Relaxed structures: RbP3

In RbP3, every Rb atom was replaced by Na, K or Cs. Each began in the structure of RbP3, and the atoms and the lattice relaxed within its symmetry.

RbP3 (I4/mcm), relaxed in r2SCAN+D3(BJ)-ATM (our DFT code):
{"group": "I4/mcm", "cell": {"a": 7.798, "c": 8.582}, "sites": [["P", "4d", 0, 0.5, 0], ["P", "8h", 0.1766, 0.3234, 0], ["Rb", "4a", 0, 0, 0.25]]}

RbP3 (I4/mcm), relaxed in TM (VASP):
{"group": "I4/mcm", "cell": {"a": 7.751, "c": 8.444}, "sites": [["P", "4d", 0, 0.5, 0], ["P", "8h", 0.1784, 0.3216, 0], ["Rb", "4a", 0, 0, 0.25]]}

RbP3 (I4/mcm), relaxed in LDA (CP2K):
{"group": "I4/mcm", "cell": {"a": 7.507, "c": 8.43}, "sites": [["P", "4d", 0, 0.5, 0], ["P", "8h", 0.1844, 0.3156, 0], ["Rb", "4a", 0, 0, 0.25]]}

NaP3 (I4/mcm), relaxed in r2SCAN (our DFT code):
{"group": "I4/mcm", "cell": {"a": 7.418, "c": 7.505}, "sites": [["Na", "4a", 0, 0, 0.25], ["P", "4d", 0, 0.5, 0], ["P", "8h", 0.1861, 0.3139, 0]]}

NaP3 (I4/mcm), relaxed in PBEsol (VASP):
{"group": "I4/mcm", "cell": {"a": 7.193, "c": 7.213}, "sites": [["Na", "4a", 0, 0, 0.25], ["P", "4d", 0, 0.5, 0], ["P", "8h", 0.1942, 0.3058, 0]]}

NaP3 (I4/mcm), relaxed in r2SCAN+D3(BJ)-ATM (our DFT code):
{"group": "I4/mcm", "cell": {"a": 7.354, "c": 7.33}, "sites": [["Na", "4a", 0, 0, 0.25], ["P", "4d", 0, 0.5, 0], ["P", "8h", 0.1876, 0.3124, 0]]}

NaP3 (I4/mcm), relaxed in LDA (CP2K):
{"group": "I4/mcm", "cell": {"a": 7.102, "c": 7.096}, "sites": [["Na", "4a", 0, 0, 0.25], ["P", "4d", 0, 0.5, 0], ["P", "8h", 0.1965, 0.3035, 0]]}

KP3 (I4/mcm), relaxed in r2SCAN (our DFT code):
{"group": "I4/mcm", "cell": {"a": 7.71, "c": 8.348}, "sites": [["K", "4a", 0, 0, 0.25], ["P", "4d", 0, 0.5, 0], ["P", "8h", 0.1788, 0.3212, 0]]}

KP3 (I4/mcm), relaxed in r2SCAN+D3(BJ)-ATM (our DFT code):
{"group": "I4/mcm", "cell": {"a": 7.653, "c": 8.109}, "sites": [["K", "4a", 0, 0, 0.25], ["P", "4d", 0, 0.5, 0], ["P", "8h", 0.18, 0.32, 0]]}

KP3 (I4/mcm), relaxed in TM (VASP):
{"group": "I4/mcm", "cell": {"a": 7.611, "c": 7.957}, "sites": [["K", "4a", 0, 0, 0.25], ["P", "4d", 0, 0.5, 0], ["P", "8h", 0.1818, 0.3182, 0]]}

CsP3 (I4/mcm), relaxed in r2SCAN (our DFT code):
{"group": "I4/mcm", "cell": {"a": 8.008, "c": 9.518}, "sites": [["Cs", "4a", 0, 0, 0.25], ["P", "4d", 0, 0.5, 0], ["P", "8h", 0.1721, 0.3279, 0]]}

CsP3 (I4/mcm), relaxed in PBEsol (VASP):
{"group": "I4/mcm", "cell": {"a": 7.683, "c": 9.605}, "sites": [["Cs", "4a", 0, 0, 0.25], ["P", "4d", 0, 0.5, 0], ["P", "8h", 0.1807, 0.3193, 0]]}

CsP3 (I4/mcm), relaxed in r2SCAN+D3(BJ)-ATM (our DFT code):
{"group": "I4/mcm", "cell": {"a": 7.964, "c": 9.252}, "sites": [["Cs", "4a", 0, 0, 0.25], ["P", "4d", 0, 0.5, 0], ["P", "8h", 0.1729, 0.3271, 0]]}

CsP3 (I4/mcm), relaxed in TM (VASP):
{"group": "I4/mcm", "cell": {"a": 7.898, "c": 9.144}, "sites": [["Cs", "4a", 0, 0, 0.25], ["P", "4d", 0, 0.5, 0], ["P", "8h", 0.1751, 0.3249, 0]]}

CsP3 (I4/mcm), relaxed in LDA (CP2K):
{"group": "I4/mcm", "cell": {"a": 7.573, "c": 9.306}, "sites": [["Cs", "4a", 0, 0, 0.25], ["P", "4d", 0, 0.5, 0], ["P", "8h", 0.1828, 0.3172, 0]]}

KP3 (I4/mcm), held on the lattice of RbP3, relaxed in r2SCAN (our DFT code):
{"group": "I4/mcm", "cell": {"a": 7.847, "c": 8.845}, "sites": [["K", "4a", 0, 0, 0.25], ["P", "4d", 0, 0.5, 0], ["P", "8h", 0.1759, 0.3241, 0]]}

KP3 (I4/mcm), held on the lattice of RbP3, relaxed in PBEsol (VASP):
{"group": "I4/mcm", "cell": {"a": 7.581, "c": 8.904}, "sites": [["K", "4a", 0, 0, 0.25], ["P", "4d", 0, 0.5, 0], ["P", "8h", 0.1834, 0.3166, 0]]}

KP3 (I4/mcm), held on the lattice of RbP3, relaxed in r2SCAN+D3(BJ)-ATM (our DFT code):
{"group": "I4/mcm", "cell": {"a": 7.798, "c": 8.582}, "sites": [["K", "4a", 0, 0, 0.25], ["P", "4d", 0, 0.5, 0], ["P", "8h", 0.1769, 0.3231, 0]]}

KP3 (I4/mcm), held on the lattice of RbP3, relaxed in TM (VASP):
{"group": "I4/mcm", "cell": {"a": 7.75, "c": 8.446}, "sites": [["K", "4a", 0, 0, 0.25], ["P", "4d", 0, 0.5, 0], ["P", "8h", 0.1787, 0.3213, 0]]}

KP3 (I4/mcm), held on the lattice of RbP3, relaxed in LDA (CP2K):
{"group": "I4/mcm", "cell": {"a": 7.509, "c": 8.428}, "sites": [["K", "4a", 0, 0, 0.25], ["P", "4d", 0, 0.5, 0], ["P", "8h", 0.1847, 0.3153, 0]]}
